Relaxed structures: MgCo2P2

In MgCo2P2, one Mg atom in 5 was replaced by Ca, Sr or In. All runs used one cell of 25 atoms, in which the atoms and the lattice relaxed.

MgCo2P2 (I4/mmm), relaxed in PBEsol:
{"group": "I4/mmm", "cell": {"a": 3.731, "c": 8.96}, "sites": [["Co", "4d", 0, 0.5, 0.25], ["Mg", "2a", 0, 0, 0], ["P", "4e", 0, 0, 0.3778]]}

Ca substituting for Mg in MgCo2P2 (I4/mmm), 1 in 5, relaxed in r2SCAN:
{"group": "I4/m", "cell": {"a": 8.364, "c": 9.105}, "sites": [["Ca", "2a", 0, 0, 0], ["Co", "4d", 0, 0.5, 0.25], ["Co", "16i", 0.1006, 0.7989, 0.2541], ["Mg", "8h", 0.0993, 0.2996, 0.5], ["P", "4e", 0, 0, 0.3783], ["P", "16i", 0.0993, 0.3002, 0.1229]]}

Ca substituting for Mg in MgCo2P2 (I4/mmm), 1 in 5, relaxed in PBEsol:
{"group": "I4/m", "cell": {"a": 8.366, "c": 9.039}, "sites": [["Ca", "2a", 0, 0, 0], ["Co", "4d", 0, 0.5, 0.25], ["Co", "16i", 0.1006, 0.7988, 0.2544], ["Mg", "8h", 0.099, 0.2999, 0.5], ["P", "4e", 0, 0, 0.378], ["P", "16i", 0.0989, 0.2993, 0.1233]]}

Sr substituting for Mg in MgCo2P2 (I4/mmm), 1 in 5, spin-polarized, relaxed in r2SCAN:
{"group": "I4/m", "cell": {"a": 8.532, "c": 9.059}, "sites": [["Co", "4d", 0, 0.5, 0.25], ["Co", "16i", 0.1013, 0.7982, 0.2566], ["Mg", "8h", 0.0989, 0.2994, 0.5], ["P", "4e", 0, 0, 0.3752], ["P", "16i", 0.0987, 0.3009, 0.1271], ["Sr", "2a", 0, 0, 0]]}

Sr substituting for Mg in MgCo2P2 (I4/mmm), 1 in 5, spin-polarized, relaxed in PBEsol:
{"group": "I4/m", "cell": {"a": 8.451, "c": 9.061}, "sites": [["Co", "4d", 0, 0.5, 0.25], ["Co", "16i", 0.1008, 0.7982, 0.2565], ["Mg", "8h", 0.0991, 0.2996, 0.5], ["P", "4e", 0, 0, 0.3767], ["P", "16i", 0.0988, 0.3003, 0.1258], ["Sr", "2a", 0, 0, 0]]}

In substituting for Mg in MgCo2P2 (I4/mmm), 1 in 5, relaxed in r2SCAN:
{"group": "I4/m", "cell": {"a": 8.433, "c": 8.932}, "sites": [["Co", "4d", 0, 0.5, 0.25], ["Co", "16i", 0.099, 0.8012, 0.2445], ["In", "2a", 0, 0, 0], ["Mg", "8h", 0.1022, 0.2986, 0.5], ["P", "4e", 0, 0, 0.3767], ["P", "16i", 0.1036, 0.3059, 0.1232]]}

In substituting for Mg in MgCo2P2 (I4/mmm), 1 in 5, relaxed in PBEsol:
{"group": "I4/m", "cell": {"a": 8.446, "c": 8.862}, "sites": [["Co", "4d", 0, 0.5, 0.25], ["Co", "16i", 0.099, 0.8012, 0.2448], ["In", "2a", 0, 0, 0], ["Mg", "8h", 0.102, 0.2987, 0.5], ["P", "4e", 0, 0, 0.376], ["P", "16i", 0.1033, 0.3054, 0.1239]]}
